Relaxed structures: AgAlO2

Biaxial strain was applied to AgAlO2 in the (0001) plane. Positive strain is tensile. The atoms and the rest of the lattice relaxed, so that the only stress is the imposed one.

AgAlO2 (P63/mmc), +0.5% biaxial strain in the (0001) plane, relaxed in PBEsol (VASP):
{"group": "P6_3/mmc", "cell": {"a": 2.896, "c": 12.163}, "sites": [["Ag", "2c", "1/3", "2/3", 0.25], ["Al", "2a", 0, 0, 0], ["O", "4f", "1/3", "2/3", 0.0784]]}

AgAlO2 (P63/mmc), +1% biaxial strain in the (0001) plane, relaxed in PBEsol (VASP):
{"group": "P6_3/mmc", "cell": {"a": 2.911, "c": 12.144}, "sites": [["Ag", "2c", "1/3", "2/3", 0.25], ["Al", "2a", 0, 0, 0], ["O", "4f", "1/3", "2/3", 0.0782]]}

AgAlO2 (P63/mmc), +1.5% biaxial strain in the (0001) plane, relaxed in PBEsol (VASP):
{"group": "P6_3/mmc", "cell": {"a": 2.925, "c": 12.126}, "sites": [["Ag", "2c", "1/3", "2/3", 0.25], ["Al", "2a", 0, 0, 0], ["O", "4f", "1/3", "2/3", 0.078]]}

AgAlO2 (P63/mmc), +1.5% biaxial strain in the (0001) plane, other dimensions held, relaxed in PBEsol (VASP):
{"group": "P6_3/mmc", "cell": {"a": 2.925, "c": 12.18}, "sites": [["Ag", "2c", "1/3", "2/3", 0.25], ["Al", "2a", 0, 0, 0], ["O", "4f", "1/3", "2/3", 0.078]]}
